Relaxed structures: IrCo

Films of IrCo with (10-10) faces were cut to different thicknesses. Each has the bulk's composition, and bare surfaces. The in-plane lattice was held at the bulk's, and all atoms relaxed.

IrCo (P-3m1), spin-polarized, relaxed in PBEsol:
{"group": "P-3m1", "cell": {"a": 2.644, "c": 8.256}, "sites": [["Co", "2d", "1/3", "2/3", 0.1135], ["Ir", "2d", "1/3", "2/3", 0.6365]]}

The (10-10) surface of IrCo (P-3m1), 4.6 Å film, spin-polarized, relaxed in PBEsol:
8
Lattice="2.644 0 0 0 8.2563 0 0 0 16.053" pbc="T T F"
Ir 1.322 3.019 6.602
Co 1.322 7.304 6.786
Ir 0 5.214 7.172
Co 0 0.984 7.257
Co 0 7.272 8.796
Ir 0 3.042 8.881
Co 1.322 0.952 9.267
Ir 1.322 5.237 9.451

The (10-10) surface of IrCo (P-3m1), 6.9 Å film, spin-polarized, relaxed in PBEsol:
12
Lattice="2.644 0 0 0 8.2563 0 0 0 18.3428" pbc="T T F"
Ir 1.322 3.038 6.601
Co 1.322 7.334 6.768
Ir 0 5.237 7.196
Co 0 0.972 7.333
Co 0 7.32 8.822
Ir 0 2.985 8.854
Co 1.322 0.937 9.52
Ir 1.322 5.271 9.489
Co 1.322 7.284 11.009
Ir 1.322 3.019 11.146
Co 0 0.922 11.575
Ir 0 5.218 11.742

The (10-10) surface of IrCo (P-3m1), 9.2 Å film, spin-polarized, relaxed in PBEsol:
16
Lattice="2.644 0 0 0 8.2563 0 0 0 20.6325" pbc="T T F"
Ir 1.322 3.022 6.549
Co 1.322 7.318 6.817
Ir 0 5.213 7.192
Co 0 0.968 7.365
Ir 0 2.996 8.823
Co 0 7.305 8.853
Ir 1.322 5.256 9.534
Co 1.322 0.94 9.55
Ir 1.322 3 11.099
Co 1.322 7.316 11.082
Co 0 0.952 11.78
Ir 0 5.26 11.81
Co 0 7.288 13.268
Ir 0 3.043 13.44
Co 1.322 0.938 13.815
Ir 1.322 5.235 14.083
